Relaxed structures: Cd3ZnSSe3

A uniaxial stress strained Cd3ZnSSe3 along [1-100]. Positive strain is tensile. Indices refer to the conventional cell of the ordered crystal (P3m1). The atoms and the rest of the lattice relaxed, so that the only stress is the imposed one.

Cd3ZnSSe3 (P3m1), relaxed in HSE06 (VASP):
{"group": "P3m1", "cell": {"a": 4.21, "c": 13.909}, "sites": [["Cd", "1a", 0, 0, 0.2662], ["Cd", "1a", 0, 0, 0.7417], ["Cd", "1c", "2/3", "1/3", 0.0038], ["S", "1a", 0, 0, 0.4493], ["Se", "1a", 0, 0, 0.9321], ["Se", "1c", "2/3", "1/3", 0.1941], ["Se", "1c", "2/3", "1/3", 0.6709], ["Zn", "1c", "2/3", "1/3", 0.4938]]}

Cd3ZnSSe3 (P3m1), -0.75% uniaxial strain along [1-100], relaxed in HSE06 (VASP):
{"group": "Cm", "cell": {"a": 7.237, "b": 4.224, "c": 13.931, "beta": 90.0}, "sites": [["Cd", "2a", 0.1667, 0.5, 0.996], ["Cd", "2a", 0.4997, 0.5, 0.2581], ["Cd", "2a", 0.4997, 0.5, 0.7336], ["S", "2a", 0.0013, 0, 0.5508], ["Se", "2a", 0.0018, 0, 0.0681], ["Se", "2a", 0.1647, 0.5, 0.8061], ["Se", "2a", 0.1647, 0.5, 0.3294], ["Zn", "2a", 0.1681, 0.5, 0.5061]]}

Cd3ZnSSe3 (P3m1), -0.75% uniaxial strain along [1-100], relaxed in PBEsol (VASP):
{"group": "Cm", "cell": {"a": 7.155, "b": 4.178, "c": 13.826, "beta": 90.01}, "sites": [["Cd", "2a", 0.1669, 0.5, 0.0046], ["Cd", "2a", 0.4995, 0.5, 0.742], ["Cd", "2a", 0.4997, 0.5, 0.2675], ["S", "2a", 0.0016, 0, 0.4499], ["Se", "2a", 0.002, 0, 0.9315], ["Se", "2a", 0.1644, 0.5, 0.6695], ["Se", "2a", 0.1645, 0.5, 0.1939], ["Zn", "2a", 0.168, 0.5, 0.4929]]}

Cd3ZnSSe3 (P3m1), -0.75% uniaxial strain along [1-100], relaxed in r2SCAN (VASP):
{"group": "Cm", "cell": {"a": 7.209, "b": 4.209, "c": 13.935, "beta": 90.01}, "sites": [["Cd", "2a", 0.1667, 0.5, 0.9956], ["Cd", "2a", 0.4994, 0.5, 0.7326], ["Cd", "2a", 0.4994, 0.5, 0.2582], ["S", "2a", 0.0019, 0, 0.5501], ["Se", "2a", 0.0019, 0, 0.0687], ["Se", "2a", 0.1643, 0.5, 0.8062], ["Se", "2a", 0.1643, 0.5, 0.3306], ["Zn", "2a", 0.1688, 0.5, 0.5063]]}

Cd3ZnSSe3 (P3m1), +0.75% uniaxial strain along [1-100], relaxed in HSE06 (VASP):
{"group": "Cm", "cell": {"a": 7.346, "b": 4.195, "c": 13.887, "beta": 90.01}, "sites": [["Cd", "2a", 0.3335, 0, 0.9965], ["Cd", "2a", 0.4997, 0.5, 0.7341], ["Cd", "2a", 0.4998, 0.5, 0.2585], ["S", "2a", 0.0011, 0, 0.5506], ["Se", "2a", 0.0018, 0, 0.0677], ["Se", "2a", 0.3314, 0, 0.8057], ["Se", "2a", 0.3314, 0, 0.3289], ["Zn", "2a", 0.3347, 0, 0.5063]]}

Cd3ZnSSe3 (P3m1), +0.75% uniaxial strain along [1-100], relaxed in PBEsol (VASP):
{"group": "Cm", "cell": {"a": 7.263, "b": 4.147, "c": 13.783, "beta": 90.0}, "sites": [["Cd", "2a", 0.3335, 0, 0.0041], ["Cd", "2a", 0.4995, 0.5, 0.7417], ["Cd", "2a", 0.4996, 0.5, 0.267], ["S", "2a", 0.0015, 0, 0.4501], ["Se", "2a", 0.0019, 0, 0.9318], ["Se", "2a", 0.3311, 0, 0.6699], ["Se", "2a", 0.3312, 0, 0.1943], ["Zn", "2a", 0.3349, 0, 0.4927]]}

Cd3ZnSSe3 (P3m1), +0.75% uniaxial strain along [1-100], relaxed in r2SCAN (VASP):
{"group": "Cm", "cell": {"a": 7.318, "b": 4.178, "c": 13.89, "beta": 90.01}, "sites": [["Cd", "2a", 0.3338, 0, 0.996], ["Cd", "2a", 0.4997, 0.5, 0.2585], ["Cd", "2a", 0.4997, 0.5, 0.7331], ["S", "2a", 0.0009, 0, 0.5499], ["Se", "2a", 0.0022, 0, 0.0683], ["Se", "2a", 0.3313, 0, 0.3302], ["Se", "2a", 0.3313, 0, 0.8058], ["Zn", "2a", 0.3343, 0, 0.5065]]}

Cd3ZnSSe3 (P3m1), +1.5% uniaxial strain along [1-100], relaxed in HSE06 (VASP):
{"group": "Cm", "cell": {"a": 7.401, "b": 4.181, "c": 13.863, "beta": 90.01}, "sites": [["Cd", "2a", 0.3337, 0, 0.9967], ["Cd", "2a", 0.4995, 0.5, 0.7343], ["Cd", "2a", 0.4995, 0.5, 0.2587], ["S", "2a", 0.0019, 0, 0.5505], ["Se", "2a", 0.0037, 0, 0.0675], ["Se", "2a", 0.3296, 0, 0.8056], ["Se", "2a", 0.3296, 0, 0.3287], ["Zn", "2a", 0.336, 0, 0.5064]]}

Cd3ZnSSe3 (P3m1), +1.5% uniaxial strain along [1-100], relaxed in PBEsol (VASP):
{"group": "Cm", "cell": {"a": 7.317, "b": 4.133, "c": 13.759, "beta": 90.0}, "sites": [["Cd", "2a", 0.3337, 0, 0.9961], ["Cd", "2a", 0.4992, 0.5, 0.2585], ["Cd", "2a", 0.4994, 0.5, 0.7332], ["S", "2a", 0.0027, 0, 0.5497], ["Se", "2a", 0.0037, 0, 0.068], ["Se", "2a", 0.3292, 0, 0.3298], ["Se", "2a", 0.3293, 0, 0.8056], ["Zn", "2a", 0.3362, 0, 0.5073]]}

Cd3ZnSSe3 (P3m1), +1.5% uniaxial strain along [1-100], relaxed in r2SCAN (VASP):
{"group": "Cm", "cell": {"a": 7.373, "b": 4.164, "c": 13.865, "beta": 90.01}, "sites": [["Cd", "2a", 0.3345, 0, 0.9962], ["Cd", "2a", 0.4993, 0.5, 0.2587], ["Cd", "2a", 0.4995, 0.5, 0.7333], ["S", "2a", 0.0015, 0, 0.5498], ["Se", "2a", 0.0045, 0, 0.0681], ["Se", "2a", 0.3292, 0, 0.33], ["Se", "2a", 0.3295, 0, 0.8056], ["Zn", "2a", 0.3352, 0, 0.5067]]}

Cd3ZnSSe3 (P3m1), +1.5% uniaxial strain along [1-100], other dimensions held, relaxed in HSE06 (VASP):
{"group": "Cm", "cell": {"a": 7.401, "b": 4.21, "c": 13.908, "beta": 90.0}, "sites": [["Cd", "2a", 0.3337, 0, 0.9968], ["Cd", "2a", 0.4997, 0.5, 0.7345], ["Cd", "2a", 0.4997, 0.5, 0.2587], ["S", "2a", 0.0011, 0, 0.5507], ["Se", "2a", 0.0026, 0, 0.0675], ["Se", "2a", 0.3308, 0, 0.8056], ["Se", "2a", 0.3308, 0, 0.3285], ["Zn", "2a", 0.335, 0, 0.5061]]}

Cd3ZnSSe3 (P3m1), +1.5% uniaxial strain along [1-100], other dimensions held, relaxed in PBEsol (VASP):
{"group": "Cm", "cell": {"a": 7.317, "b": 4.162, "c": 13.805, "beta": 90.0}, "sites": [["Cd", "2a", 0.3333, 0, 0.9962], ["Cd", "2a", 0.4997, 0.5, 0.7334], ["Cd", "2a", 0.4997, 0.5, 0.2586], ["S", "2a", 0.0017, 0, 0.55], ["Se", "2a", 0.0022, 0, 0.0679], ["Se", "2a", 0.3307, 0, 0.8056], ["Se", "2a", 0.3307, 0, 0.3296], ["Zn", "2a", 0.3354, 0, 0.507]]}

Cd3ZnSSe3 (P3m1), +1.5% uniaxial strain along [1-100], other dimensions held, relaxed in r2SCAN (VASP):
{"group": "Cm", "cell": {"a": 7.373, "b": 4.194, "c": 13.913, "beta": 90.0}, "sites": [["Cd", "2a", 0.3343, 0, 0.9963], ["Cd", "2a", 0.4996, 0.5, 0.2588], ["Cd", "2a", 0.4998, 0.5, 0.7335], ["S", "2a", 0.0007, 0, 0.55], ["Se", "2a", 0.0032, 0, 0.068], ["Se", "2a", 0.3306, 0, 0.3297], ["Se", "2a", 0.3308, 0, 0.8056], ["Zn", "2a", 0.3343, 0, 0.5063]]}
